Relaxed structures: Hf3Zn2In

In Hf3Zn2In, a fraction x of the In atoms was replaced by Pb. Every composition used one cell of 12 atoms with 2 of these sites, and the atoms and the lattice relaxed.

Hf3Zn2In (P4/mmm), relaxed in PBEsol (our DFT code):
{"group": "P4/mmm", "cell": {"a": 3.009, "c": 12.224}, "sites": [["Hf", "1a", 0, 0, 0], ["Hf", "2g", 0, 0, 0.3102], ["In", "1d", 0.5, 0.5, 0.5], ["Zn", "2h", 0.5, 0.5, 0.1574]]}

Hf3Zn2In (P4/mmm), relaxed in vdW-DF2 (VASP):
{"group": "P4/mmm", "cell": {"a": 3.116, "c": 12.714}, "sites": [["Hf", "1a", 0, 0, 0], ["Hf", "2g", 0, 0, 0.3096], ["In", "1d", 0.5, 0.5, 0.5], ["Zn", "2h", 0.5, 0.5, 0.1571]]}

Hf3Zn2In (P4/mmm), relaxed in HSE12s (our DFT code):
{"group": "P4/mmm", "cell": {"a": 3.068, "c": 12.377}, "sites": [["Hf", "1a", 0, 0, 0], ["Hf", "2g", 0, 0, 0.3124], ["In", "1d", 0.5, 0.5, 0.5], ["Zn", "2h", 0.5, 0.5, 0.1579]]}

Hf3Zn2In (P4/mmm), relaxed in HSE06 (our DFT code):
{"group": "P4/mmm", "cell": {"a": 3.061, "c": 12.333}, "sites": [["Hf", "1a", 0, 0, 0], ["Hf", "2g", 0, 0, 0.3112], ["In", "1d", 0.5, 0.5, 0.5], ["Zn", "2h", 0.5, 0.5, 0.1576]]}

Hf6Zn4InPb (I4/mmm), relaxed in vdW-DF2 (VASP):
{"group": "I4/mmm", "cell": {"a": 4.474, "c": 25.193}, "sites": [["Hf", "4d", 0, 0.5, 0.25], ["Hf", "8g", 0, 0.5, 0.0986], ["In", "2a", 0, 0, 0], ["Pb", "2b", 0, 0, 0.5], ["Zn", "4e", 0, 0, 0.1731], ["Zn", "4e", 0, 0, 0.3274]]}

Hf6Zn4InPb (I4/mmm), relaxed in HSE12s (our DFT code):
{"group": "I4/mmm", "cell": {"a": 4.384, "c": 24.574}, "sites": [["Hf", "4d", 0, 0.5, 0.25], ["Hf", "8g", 0, 0.5, 0.0963], ["In", "2a", 0, 0, 0], ["Pb", "2b", 0, 0, 0.5], ["Zn", "4e", 0, 0, 0.1724], ["Zn", "4e", 0, 0, 0.3283]]}

Hf6Zn4InPb (I4/mmm), relaxed in HSE06 (our DFT code):
{"group": "I4/mmm", "cell": {"a": 4.38, "c": 24.461}, "sites": [["Hf", "4d", 0, 0.5, 0.25], ["Hf", "8g", 0, 0.5, 0.0969], ["In", "2a", 0, 0, 0], ["Pb", "2b", 0, 0, 0.5], ["Zn", "4e", 0, 0, 0.1726], ["Zn", "4e", 0, 0, 0.3281]]}

Hf3Zn2Pb (P4/mmm), relaxed in PBEsol (our DFT code):
{"group": "P4/mmm", "cell": {"a": 3.1, "c": 11.961}, "sites": [["Hf", "1a", 0, 0, 0], ["Hf", "2g", 0, 0, 0.3009], ["Pb", "1d", 0.5, 0.5, 0.5], ["Zn", "2h", 0.5, 0.5, 0.1532]]}

Hf3Zn2Pb (P4/mmm), relaxed in vdW-DF2 (VASP):
{"group": "P4/mmm", "cell": {"a": 3.217, "c": 12.472}, "sites": [["Hf", "1a", 0, 0, 0], ["Hf", "2g", 0, 0, 0.2968], ["Pb", "1d", 0.5, 0.5, 0.5], ["Zn", "2h", 0.5, 0.5, 0.1516]]}

Hf3Zn2Pb (P4/mmm), relaxed in r2SCAN (our DFT code):
{"group": "P4/mmm", "cell": {"a": 3.121, "c": 12.074}, "sites": [["Hf", "1a", 0, 0, 0], ["Hf", "2g", 0, 0, 0.3002], ["Pb", "1d", 0.5, 0.5, 0.5], ["Zn", "2h", 0.5, 0.5, 0.1528]]}

Hf3Zn2Pb (P4/mmm), relaxed in HSE12s (our DFT code):
{"group": "P4/mmm", "cell": {"a": 3.136, "c": 12.23}, "sites": [["Hf", "1a", 0, 0, 0], ["Hf", "2g", 0, 0, 0.303], ["Pb", "1d", 0.5, 0.5, 0.5], ["Zn", "2h", 0.5, 0.5, 0.1541]]}

Hf3Zn2Pb (P4/mmm), relaxed in HSE06 (our DFT code):
{"group": "P4/mmm", "cell": {"a": 3.13, "c": 12.191}, "sites": [["Hf", "1a", 0, 0, 0], ["Hf", "2g", 0, 0, 0.3022], ["Pb", "1d", 0.5, 0.5, 0.5], ["Zn", "2h", 0.5, 0.5, 0.1538]]}
